Computed properties of Ti4GaGe (P-6m2)

This crystal was derived from Ti4GaSn (P-6m2) by replacing Sn by Ge.

How was it computed?
Structure relaxed by r2SCAN in our DFT code. Relaxed separately: the hybrid HSE06 (our DFT code), PBEsol (our DFT code) and the machine-learned potential PET-MAD-S 1.6.

Computing times, on virtual CPUs of a shared Intel Xeon server
Method | k-points | One run
r2SCAN (our DFT code) | 9×9×7 | 71 s on 1 CPU
PBEsol (our DFT code) | 9×9×7 | 43 s on 1 CPU
LAK (VASP) | 9×9×7 | not given
HLE17 (VASP) | 9×9×7 | not given
HSE06 (our DFT code) | 7×7×6 | 88 s on 4 CPUs
PET-MAD-S 1.6 | n/a | under 1 s on 1 CPU
One run is the wall time to compute the 6-atom cell from scratch, at fixed geometry with those k-points, plus any analysis of its bands, orbitals and charges, which differs between methods.

HSE06 tends to make a metal's bands too wide and its moments too large, so a GGA is often nearer to measurement. The density of states is a broadened average over interpolated bands, and can be 20% or more from the value at the Fermi level itself. A review of the runs doubts the density of states from HSE06 (our DFT code), as the k-mesh, or the interpolation on it, may be too coarse.

What does the calculation predict?
Formation energy (eV/atom): r2SCAN gives −0.548, HSE06 gives −0.544, PBEsol gives −0.551, PET-MAD-S 1.6 gives −0.555
Volume per atom (Å³): r2SCAN gives 15.75, HSE06 gives 15.66, PBEsol gives 15.37, PET-MAD-S 1.6 gives 15.81
Bulk modulus (GPa): HSE06 gives 142, PBEsol gives 138, PET-MAD-S 1.6 gives 126
Density of states at E_F (states/eV per atom): r2SCAN gives 0.88, HSE06 gives 0.57, PBEsol gives 0.96
Shear modulus (GPa): HSE06 gives 81, PBEsol gives 75, PET-MAD-S 1.6 gives 63
Debye temperature from elasticity (K): HSE06 gives 489, PBEsol gives 472, PET-MAD-S 1.6 gives 434

It has no band gap in r2SCAN, and the states at the Fermi level are mainly Ti d. It has none in HSE06 either.

What is known of its stability?
At 0 K, r2SCAN finds no imaginary vibration at the zone centre.

Where are the atoms?
The crystal is hexagonal (P-6m2). Its primitive cell in POSCAR format:
Ti4GaGe
1.0
0 -3.8897 2.2457
0 3.8897 2.2457
-5.4091 0 0
Ti Ga Ge
4 1 1
Direct
0 0 0
0.3333 0.6667 0.5
0.6667 0.3333 0.2481
0.6667 0.3333 0.7519
0 0 0.5
0.3333 0.6667 0